Relaxed structures: Cs2SnI6

Biaxial strain was applied to Cs2SnI6 in the (001) plane. Positive strain is tensile. The atoms and the rest of the lattice relaxed, so that the only stress is the imposed one.

Cs2SnI6 (Fm-3m), relaxed in PBEsol+D3 (SIESTA):
{"group": "Fm-3m", "cell": {"a": 11.372}, "sites": [["Cs", "8c", 0.25, 0.25, 0.25], ["I", "24e", 0, 0, 0.2535], ["Sn", "4a", 0, 0, 0]]}

Cs2SnI6 (Fm-3m), -1.5% biaxial strain in the (001) plane, relaxed in PBEsol (our DFT code):
{"group": "I4/mmm", "cell": {"a": 8.044, "c": 11.758}, "sites": [["Cs", "4d", 0, 0.5, 0.25], ["I", "4e", 0, 0, 0.2448], ["I", "8h", 0.2482, 0.2482, 0.5], ["Sn", "2a", 0, 0, 0]]}

Cs2SnI6 (Fm-3m), -0.75% biaxial strain in the (001) plane, relaxed in PBEsol (our DFT code):
{"group": "I4/mmm", "cell": {"a": 8.105, "c": 11.668}, "sites": [["Cs", "4d", 0, 0.5, 0.25], ["I", "4e", 0, 0, 0.2463], ["I", "8h", 0.2497, 0.2497, 0.5], ["Sn", "2a", 0, 0, 0]]}

Cs2SnI6 (Fm-3m), +0.75% biaxial strain in the (001) plane, relaxed in PBEsol (our DFT code):
{"group": "I4/mmm", "cell": {"a": 8.228, "c": 11.442}, "sites": [["Cs", "4d", 0, 0.5, 0.25], ["I", "4e", 0, 0, 0.2507], ["I", "8h", 0.247, 0.247, 0], ["Sn", "2a", 0, 0, 0]]}

Cs2SnI6 (Fm-3m), +1.5% biaxial strain in the (001) plane, relaxed in PBEsol (our DFT code):
{"group": "I4/mmm", "cell": {"a": 8.289, "c": 11.336}, "sites": [["Cs", "4d", 0, 0.5, 0.25], ["I", "4e", 0, 0, 0.2528], ["I", "8h", 0.2455, 0.2455, 0], ["Sn", "2a", 0, 0, 0]]}

Cs2SnI6 (Fm-3m), +1.5% biaxial strain in the (001) plane, relaxed in r2SCAN (our DFT code):
{"group": "I4/mmm", "cell": {"a": 8.498, "c": 11.644}, "sites": [["Cs", "4d", 0, 0.5, 0.25], ["I", "4e", 0, 0, 0.2471], ["I", "8h", 0.2406, 0.2406, 0], ["Sn", "2a", 0, 0, 0]]}

Cs2SnI6 (Fm-3m), +1.5% biaxial strain in the (001) plane, relaxed in PBEsol+D3 (SIESTA):
{"group": "I4/mmm", "cell": {"a": 8.163, "c": 11.137}, "sites": [["Cs", "4d", 0, 0.5, 0.25], ["I", "4e", 0, 0, 0.2585], ["I", "8h", 0.2496, 0.2496, 0.5], ["Sn", "2a", 0, 0, 0]]}

Cs2SnI6 (Fm-3m), +1.5% biaxial strain in the (001) plane, other dimensions held, relaxed in PBEsol (our DFT code):
{"group": "I4/mmm", "cell": {"a": 8.289, "c": 11.549}, "sites": [["Cs", "4d", 0, 0.5, 0.25], ["I", "4e", 0, 0, 0.2488], ["I", "8h", 0.2455, 0.2455, 0], ["Sn", "2a", 0, 0, 0]]}
